Crystal record: Ga2Al3As4Sb (R3m)

The starting structure is that of AlAs (F-43m), with 1/5 of the As replaced by Sb and 2/5 of the Al replaced by Ga in one ordered arrangement.

Method
Structure relaxed by PBE in the program VASP. Also run on that structure: TPSS (VASP). Relaxed separately: the machine-learned potential PET-OMat-S.

Computing times, on virtual CPUs of a shared server
Method | k-points | One run
PBE (VASP) | 7×7×7 | 3.6 min on 1 CPU
TPSS (VASP) | 7×7×7 | 7.8 min on 2 CPUs
PET-OMat-S | n/a | under 1 s on 1 CPU
One run is the wall time to compute the 10-atom cell from scratch, at fixed geometry with those k-points, plus any analysis of its bands, orbitals and charges, which differs between methods.

Structure
data_Ga2Al3As4Sb
_symmetry_space_group_name_H-M 'R3m'
_symmetry_Int_Tables_number 160
_cell_length_a 4.13
_cell_length_b 4.13
_cell_length_c 50.629
_cell_angle_alpha 90
_cell_angle_beta 90
_cell_angle_gamma 120
loop_
_atom_site_label
_atom_site_fract_x
_atom_site_fract_y
_atom_site_fract_z
Al1 0 0 0.9963
Al2 0 0 0.4034
Al3 0 0 0.5984
Ga1 0 0 0.8016
Ga2 0 0 0.2
As1 0 0 0.7523
As2 0 0 0.1509
As3 0 0 0.5494
As4 0 0 0.9473
Sb1 0 0 0.3504

Ga has 4 As at 2.49 to 2.52 Å.

Properties
Property | Method and value
Band gap (eV) | PBE gives 0.06, TPSS gives 0.22
Formation energy (eV/atom) | PBE gives −0.342, PET-OMat-S gives −0.331
Volume per atom (Å³) | PBE gives 24.93, PET-OMat-S gives 24.94
Bulk modulus (GPa) | PET-OMat-S gives 59
Highest TO phonon at Γ (cm⁻¹) | PBE gives 358, PET-OMat-S gives 359

The PBE gap is so narrow that the bands may be crossed or inverted.

Stability
At 0 K, PBE finds no imaginary vibration at the zone centre.